Relaxed structures: TaW3Se7Te

One point defect at a time was put into TaW3Se7Te: Se vacancy (site 6 of 7); W vacancy (site 3 of 3). The perfect cell has 48 atoms. Its lattice was held, and the atoms relaxed.

TaW3Se7Te (P3m1), relaxed in r2SCAN+rVV10:
{"group": "P3m1", "cell": {"a": 3.36, "c": 26.512}, "sites": [["Se", "1a", 0, 0, 0.1965], ["Se", "1a", 0, 0, 0.5613], ["Se", "1a", 0, 0, 0.6854], ["Se", "1c", "2/3", "1/3", 0.3154], ["Se", "1c", "2/3", "1/3", 0.4394], ["Se", "1c", "2/3", "1/3", 0.8074], ["Se", "1c", "2/3", "1/3", 0.9315], ["Ta", "1c", "2/3", "1/3", 0.1338], ["Te", "1a", 0, 0, 0.0594], ["W", "1a", 0, 0, 0.3773], ["W", "1a", 0, 0, 0.8694], ["W", "1c", "2/3", "1/3", 0.6234]]}

A neutral Se vacancy (site 6 of 7) in TaW3Se7Te (P3m1), 48-atom cell, relaxed in r2SCAN+rVV10:
{"group": "P3m1", "cell": {"a": 6.72, "c": 26.512}, "sites": [["Se", "1a", 0, 0, 0.2005], ["Se", "1a", 0, 0, 0.5619], ["Se", "1a", 0, 0, 0.6859], ["Se", "1b", "1/3", "2/3", 0.3158], ["Se", "1b", "1/3", "2/3", 0.4399], ["Se", "1b", "1/3", "2/3", 0.9322], ["Se", "3d", 0.0006, 0.5003, 0.6859], ["Se", "3d", 0.3319, 0.1659, 0.8068], ["Se", "3d", 0.3333, 0.1666, 0.4398], ["Se", "3d", 0.3336, 0.1668, 0.3158], ["Se", "3d", 0.3396, 0.1698, 0.9295], ["Se", "3d", 0.5001, 0.0002, 0.5619], ["Se", "3d", 0.5019, 0.0038, 0.1952], ["Ta", "1b", "1/3", "2/3", 0.134], ["Ta", "3d", 0.3147, 0.1574, 0.1341], ["Te", "1a", 0, 0, 0.0551], ["Te", "3d", 0.5003, 0.0005, 0.0603], ["W", "1a", 0, 0, 0.3778], ["W", "1a", 0, 0, 0.8684], ["W", "1b", "1/3", "2/3", 0.6238], ["W", "3d", 0.0001, 0.5, 0.3778], ["W", "3d", 0.014, 0.507, 0.8684], ["W", "3d", 0.3334, 0.1667, 0.624]]}

A neutral Se vacancy (site 6 of 7) in TaW3Se7Te (P3m1), 48-atom cell, relaxed in rVV10:
{"group": "P3m1", "cell": {"a": 6.821, "c": 26.612}, "sites": [["Se", "1a", 0, 0, 0.2011], ["Se", "1a", 0, 0, 0.5611], ["Se", "1a", 0, 0, 0.687], ["Se", "1b", "1/3", "2/3", 0.3153], ["Se", "1b", "1/3", "2/3", 0.4413], ["Se", "1b", "1/3", "2/3", 0.9332], ["Se", "3d", 0.0007, 0.5003, 0.687], ["Se", "3d", 0.3322, 0.1661, 0.8054], ["Se", "3d", 0.3333, 0.1666, 0.4412], ["Se", "3d", 0.3336, 0.1668, 0.3154], ["Se", "3d", 0.3396, 0.1698, 0.9298], ["Se", "3d", 0.5001, 0.0002, 0.5611], ["Se", "3d", 0.5018, 0.0035, 0.1961], ["Ta", "1b", "1/3", "2/3", 0.1338], ["Ta", "3d", 0.3162, 0.1581, 0.1338], ["Te", "1a", 0, 0, 0.0539], ["Te", "3d", 0.5003, 0.0005, 0.0591], ["W", "1a", 0, 0, 0.3782], ["W", "1a", 0, 0, 0.8678], ["W", "1b", "1/3", "2/3", 0.6239], ["W", "3d", 0.0001, 0.5001, 0.3783], ["W", "3d", 0.0165, 0.5082, 0.8679], ["W", "3d", 0.3334, 0.1667, 0.6241]]}

A neutral W vacancy (site 3 of 3) in TaW3Se7Te (P3m1), 48-atom cell, relaxed in r2SCAN+rVV10:
{"group": "P3m1", "cell": {"a": 6.72, "c": 26.512}, "sites": [["Se", "1a", 0, 0, 0.3162], ["Se", "1a", 0, 0, 0.4402], ["Se", "1a", 0, 0, 0.8065], ["Se", "1a", 0, 0, 0.9306], ["Se", "1c", "2/3", "1/3", 0.1966], ["Se", "1c", "2/3", "1/3", 0.5636], ["Se", "1c", "2/3", "1/3", 0.683], ["Se", "3d", 0.0001, 0.5001, 0.3161], ["Se", "3d", 0.0001, 0.5001, 0.9306], ["Se", "3d", 0.1667, 0.3334, 0.1966], ["Se", "3d", 0.1686, 0.3372, 0.5614], ["Se", "3d", 0.1687, 0.3374, 0.6853], ["Se", "3d", 0.5001, 0.0002, 0.4402], ["Se", "3d", 0.5001, 0.0002, 0.8065], ["Ta", "1a", 0, 0, 0.1339], ["Ta", "3d", 0.5001, 0.0003, 0.1338], ["Te", "1c", "2/3", "1/3", 0.0593], ["Te", "3d", 0.1667, 0.3333, 0.0594], ["W", "1c", "2/3", "1/3", 0.378], ["W", "1c", "2/3", "1/3", 0.8687], ["W", "3d", 0.0156, 0.5078, 0.6233], ["W", "3d", 0.1667, 0.3334, 0.3781], ["W", "3d", 0.1667, 0.3334, 0.8686]]}

A neutral W vacancy (site 3 of 3) in TaW3Se7Te (P3m1), 48-atom cell, relaxed in rVV10:
{"group": "P3m1", "cell": {"a": 6.821, "c": 26.612}, "sites": [["Se", "1a", 0, 0, 0.3155], ["Se", "1a", 0, 0, 0.4414], ["Se", "1a", 0, 0, 0.8054], ["Se", "1a", 0, 0, 0.9314], ["Se", "1c", "2/3", "1/3", 0.1975], ["Se", "1c", "2/3", "1/3", 0.5624], ["Se", "1c", "2/3", "1/3", 0.6843], ["Se", "3d", 0.0001, 0.5001, 0.3155], ["Se", "3d", 0.0002, 0.5001, 0.9314], ["Se", "3d", 0.1667, 0.3333, 0.1975], ["Se", "3d", 0.1675, 0.3351, 0.5608], ["Se", "3d", 0.1678, 0.3355, 0.686], ["Se", "3d", 0.5001, 0.0002, 0.4414], ["Se", "3d", 0.5001, 0.0003, 0.8054], ["Ta", "1a", 0, 0, 0.1338], ["Ta", "3d", 0.5, 0, 0.1338], ["Te", "1c", "2/3", "1/3", 0.0581], ["Te", "3d", 0.1667, 0.3333, 0.0581], ["W", "1c", "2/3", "1/3", 0.3783], ["W", "1c", "2/3", "1/3", 0.8685], ["W", "3d", 0.013, 0.5065, 0.6233], ["W", "3d", 0.1667, 0.3334, 0.3784], ["W", "3d", 0.1667, 0.3334, 0.8684]]}
